Computed properties of Sc4Au3 (R-3m)

Sc4Au3 was built from Sc4Ir3 (R-3m) by replacing Ir by Au.

We optimised the atoms and lattice with plane-wave r2SCAN, keeping the symmetry. For comparison we relaxed it with PBEsol.

Computing times, on virtual CPUs of a shared AMD EPYC server
Method | k-points | One run
r2SCAN | 10×10×10 | 91 s on 1 CPU
PBEsol | 10×10×10 | 42 s on 1 CPU
r2SCAN+SOC | 10×10×10 | 2.1 min on 4 CPUs
HSE06 | 8×8×8 | 88 s on 12 CPUs
One run is the wall time to compute the 7-atom cell from scratch, at fixed geometry with those k-points, plus any analysis of its bands, orbitals and charges, which differs between methods.

The resistivity is only the part that phonons cause in a perfect, ordered crystal, by the Boltzmann equation with harmonic phonons and no thermal expansion. In tests, half of 74 compounds measured 1.1 to 2 times r2SCAN's value, or 1.2 to 2.1 times PBEsol's, in part from their defects. A quarter measured more, carbides often several times as much, and a few about a third less than was computed. Spin-orbit coupling is left out, and can matter with Au: in tests with Ta, W, Re, Ir and Pt, leaving it out put the resistivity 4 to 36% low. With a mean free path under about 3 nm a real metal's resistivity begins to saturate. That is left out, and may be why PBEsol puts titanium's and vanadium's about 25% high. The mean over directions is the inverse of the mean conductivity, and is near a polycrystal's value.

Method | Formation energy (eV/atom) | Volume per atom (Å³) | Resistivity from phonons at 300 K (mean over directions), in μΩ cm | Bulk modulus (GPa)
r2SCAN | −0.712 | 21.32 | n/a | n/a
PBEsol | −0.651 | 20.74 | 127.8 | 93

It has no band gap in r2SCAN, and the states at the Fermi level are mainly Sc d. It has none in HSE06 either.

At 0 K, r2SCAN finds an imaginary vibration in a supercell of 448 atoms, which may only come from too few k-points, though PBEsol finds no imaginary vibration in a supercell of 448 atoms.

The crystal is trigonal (R-3m). Its primitive cell in JSON:
{"lattice_angstrom": [[4.7233, 0.0, 0.0], [-2.3616, -4.0905, 0.0], [0.0, 2.727, -7.7242]], "species": ["Sc", "Sc", "Sc", "Sc", "Au", "Au", "Au"], "fractional": [[0.8739, 0.7478, 0.6217], [0.1261, 0.2522, 0.3783], [0.6226, 0.2451, 0.8677], [0.3774, 0.7549, 0.1323], [0.0, 0.0, 0.0], [0.7541, 0.5083, 0.2624], [0.2459, 0.4917, 0.7376]]}